Relaxed structures: HfTaNbN3

In HfTaNbN3, every Nb atom was replaced by Ti, Cr or W. Each began in the structure of HfTaNbN3, and the atoms and the lattice relaxed within its symmetry.

HfTaTiN3 (Imm2), relaxed in PBEsol (VASP):
{"group": "Imm2", "cell": {"a": 3.084, "b": 4.361, "c": 9.309}, "sites": [["Hf", "2b", 0, 0.5, 0.9995], ["N", "2a", 0, 0, 0.3349], ["N", "2a", 0, 0, 0.6692], ["N", "2a", 0, 0, 0.9973], ["Ta", "2b", 0, 0.5, 0.6717], ["Ti", "2b", 0, 0.5, 0.3273]]}

HfTaCrN3 (Imm2), held on the lattice of HfTaNbN3, spin-polarized, relaxed in PBEsol (VASP):
{"group": "Imm2", "cell": {"a": 3.108, "b": 4.394, "c": 9.496}, "sites": [["Cr", "2b", 0, 0.5, 0.3127], ["Hf", "2b", 0, 0.5, 0.9953], ["N", "2a", 0, 0, 0.0058], ["N", "2a", 0, 0, 0.337], ["N", "2a", 0, 0, 0.6698], ["Ta", "2b", 0, 0.5, 0.6795]]}
